Crystal record: PbSn4Te5 (C2/m)

PbSn4Te5 was built from PbSn4Se5 (C2/m) by replacing Se by Te.

Our DFT code relaxed the cell in r2SCAN, with our DFT code's soft PAW datasets, plane waves to 500 eV, Gaussian smearing of 0.02 eV. That geometry also served for the hybrid HSE06 (our DFT code). A copy was also relaxed with PBEsol (our DFT code).

Computing times, on virtual CPUs of a shared AMD EPYC server
Method | k-points | One run
r2SCAN (our DFT code) | 6×6×6 | 2.1 min on 2 CPUs
r2SCAN (VASP) | 6×6×6 | not given
PBEsol (our DFT code) | 6×6×6 | 2 min on 1 CPU
TASK (VASP) | 6×6×6 | not given
HSE06 (our DFT code) | 3×3×3 | 79 s on 2 CPUs
One run is the wall time to compute the 10-atom cell from scratch, at fixed geometry with those k-points, plus any analysis of its bands, orbitals and charges, which differs between methods.

Spin-orbit coupling is left out of the properties listed below, though the crystal holds Pb and Te.

Property | r2SCAN | HSE06 | PBEsol
Band gap (eV) | 0.29 | 0.39 | 0.00
Formation energy (eV/atom) | −0.311 | n/a | −0.307
Volume per atom (Å³) | 32.84 | n/a | 31.54
Bulk modulus (GPa) | n/a | n/a | 46
Shear modulus (GPa) | n/a | n/a | 29

The r2SCAN gap is so narrow that the bands may be crossed or inverted. TASK in the program VASP disagrees on the band gap, giving 0.72 eV.

A sample of this composition has been made, with a cell that fits Fm-3m (Mazur et al., 2019).

The polar vibrations of monochalcogenides of Ge, Sn or Pb are sensitive to the pseudopotential, the basis and, with a narrow gap or none, the k-mesh. Under one functional, two programs can differ on them by tens of cm⁻¹, and even on whether the cell is stable, so a difference between methods needn't come from the functional. At 0 K, r2SCAN finds it unstable, with imaginary vibration at the zone centre (down to 40i cm⁻¹), though PBEsol finds no imaginary vibration at the zone centre.

The crystal is monoclinic (C2/m). Its primitive cell in POSCAR format:
PbSn4Te5
1.0
0 -4.5274 0
-7.5119 2.2637 -0.0002
-2.0428 2.2637 -9.6556
Te Sn Pb
5 4 1
Direct
0 0.5 0.5
0.7983 0.9015 0.6951
0.2017 0.0985 0.3049
0.6036 0.3093 0.8978
0.3964 0.6907 0.1022
0.7992 0.3964 0.2019
0.2008 0.6036 0.7981
0.5989 0.7983 0.3994
0.4011 0.2017 0.6006
0 0 0